Relaxed structures: Lu

Hydrostatic pressure was applied to Lu. The atoms and the lattice relaxed at each pressure.

Lu (P63/mmc), relaxed in RPBE (GPAW):
{"group": "P6_3/mmc", "cell": {"a": 3.555, "c": 5.581}, "sites": [["Lu", "2c", "1/3", "2/3", 0.25]]}

Lu (P63/mmc), at 2 GPa, relaxed in PBEsol (VASP):
{"group": "P6_3/mmc", "cell": {"a": 3.407, "c": 5.294}, "sites": [["Lu", "2c", "1/3", "2/3", 0.25]]}

Lu (P63/mmc), at 2 GPa, relaxed in vdW-DF2 (SIESTA):
{"group": "P6_3/mmc", "cell": {"a": 3.495, "c": 5.454}, "sites": [["Lu", "2c", "1/3", "2/3", 0.25]]}

Lu (P63/mmc), at 4 GPa, relaxed in PBEsol (VASP):
{"group": "P6_3/mmc", "cell": {"a": 3.368, "c": 5.241}, "sites": [["Lu", "2c", "1/3", "2/3", 0.25]]}

Lu (P63/mmc), at 4 GPa, relaxed in vdW-DF2 (SIESTA):
{"group": "P6_3/mmc", "cell": {"a": 3.455, "c": 5.387}, "sites": [["Lu", "2c", "1/3", "2/3", 0.25]]}

Lu (P63/mmc), at 6 GPa, relaxed in PBEsol (VASP):
{"group": "P6_3/mmc", "cell": {"a": 3.333, "c": 5.194}, "sites": [["Lu", "2c", "1/3", "2/3", 0.25]]}

Lu (P63/mmc), at 6 GPa, relaxed in RPBE (GPAW):
{"group": "P6_3/mmc", "cell": {"a": 3.425, "c": 5.356}, "sites": [["Lu", "2c", "1/3", "2/3", 0.25]]}

Lu (P63/mmc), at 6 GPa, relaxed in r2SCAN (GPAW):
{"group": "P6_3/mmc", "cell": {"a": 3.389, "c": 5.248}, "sites": [["Lu", "2c", "1/3", "2/3", 0.25]]}

Lu (P63/mmc), at 6 GPa, relaxed in vdW-DF2 (SIESTA):
{"group": "P6_3/mmc", "cell": {"a": 3.416, "c": 5.341}, "sites": [["Lu", "2c", "1/3", "2/3", 0.25]]}
